Relaxed structures: RuCoNiSi6

In RuCoNiSi6, every Ru atom was replaced by Ti, Fe, Mo or Ir. Each began in the structure of RuCoNiSi6, and the atoms and the lattice relaxed within its symmetry.

MoCoNiSi6 (Imm2), unstable to distortion according to a learned potential, relaxed in PBEsol:
{"group": "Imm2", "cell": {"a": 3.619, "b": 6.232, "c": 10.898}, "sites": [["Co", "2a", 0, 0, 0.3101], ["Mo", "2a", 0, 0, 0.0197], ["Ni", "2a", 0, 0, 0.6713], ["Si", "4d", 0, 0.2108, 0.4932], ["Si", "4d", 0, 0.2543, 0.8325], ["Si", "4d", 0, 0.2841, 0.1737]]}

IrCoNiSi6 (Imm2), relaxed in PBEsol:
{"group": "Imm2", "cell": {"a": 3.824, "b": 5.527, "c": 11.508}, "sites": [["Co", "2a", 0, 0, 0.3309], ["Ir", "2a", 0, 0, 0.0005], ["Ni", "2a", 0, 0, 0.6689], ["Si", "4d", 0, 0.2283, 0.4975], ["Si", "4d", 0, 0.2568, 0.1736], ["Si", "4d", 0, 0.2637, 0.8288]]}
